Relaxed structures: Li2PdAl

In Li2PdAl, every Al atom was replaced by In or Sb. Each began in the structure of Li2PdAl, and the atoms and the lattice relaxed within its symmetry.

Li2PdAl (F-43m), relaxed in LDA (VASP):
{"group": "F-43m", "cell": {"a": 5.977}, "sites": [["Al", "4a", 0, 0, 0], ["Li", "4b", 0, 0, 0.5], ["Li", "4c", 0.25, 0.25, 0.25], ["Pd", "4d", 0.25, 0.25, 0.75]]}

Li2PdIn (F-43m), relaxed in r2SCAN (GPAW):
{"group": "F-43m", "cell": {"a": 6.37}, "sites": [["In", "4a", 0, 0, 0], ["Li", "4b", 0, 0, 0.5], ["Li", "4c", 0.25, 0.25, 0.25], ["Pd", "4d", 0.25, 0.25, 0.75]]}

Li2PdSb (F-43m), relaxed in PBEsol (Quantum ESPRESSO):
{"group": "F-43m", "cell": {"a": 6.294}, "sites": [["Li", "4b", 0, 0, 0.5], ["Li", "4c", 0.25, 0.25, 0.25], ["Pd", "4d", 0.25, 0.25, 0.75], ["Sb", "4a", 0, 0, 0]]}

Li2PdSb (F-43m), relaxed in LDA (VASP):
{"group": "F-43m", "cell": {"a": 6.237}, "sites": [["Li", "4b", 0, 0, 0.5], ["Li", "4c", 0.25, 0.25, 0.25], ["Pd", "4d", 0.25, 0.25, 0.75], ["Sb", "4a", 0, 0, 0]]}

Li2PdIn (F-43m), held on the lattice of Li2PdAl, relaxed in PBEsol (Quantum ESPRESSO):
{"group": "F-43m", "cell": {"a": 6.035}, "sites": [["In", "4a", 0, 0, 0], ["Li", "4b", 0, 0, 0.5], ["Li", "4c", 0.25, 0.25, 0.25], ["Pd", "4d", 0.25, 0.25, 0.75]]}

Li2PdIn (F-43m), held on the lattice of Li2PdAl, relaxed in r2SCAN (GPAW):
{"group": "F-43m", "cell": {"a": 6.08}, "sites": [["In", "4a", 0, 0, 0], ["Li", "4b", 0, 0, 0.5], ["Li", "4c", 0.25, 0.25, 0.25], ["Pd", "4d", 0.25, 0.25, 0.75]]}
